Relaxed structures: Na2TaNbO6

In Na2TaNbO6, every Na atom was replaced by H, K or Ag. Each began in the structure of Na2TaNbO6, and the atoms and the lattice relaxed within its symmetry.

Ag2TaNbO6 (R3), held on the lattice of Na2TaNbO6, relaxed in PBE (VASP):
{"group": "R3", "cell": {"a": 5.544, "c": 13.825}, "sites": [["Ag", "3a", 0, 0, 0.2462], ["Ag", "3a", 0, 0, 0.7467], ["Nb", "3a", 0, 0, 0.0013], ["O", "9b", 0.1032, 0.7681, 0.5748], ["O", "9b", 0.104, 0.3345, 0.0747], ["Ta", "3a", 0, 0, 0.5009]]}
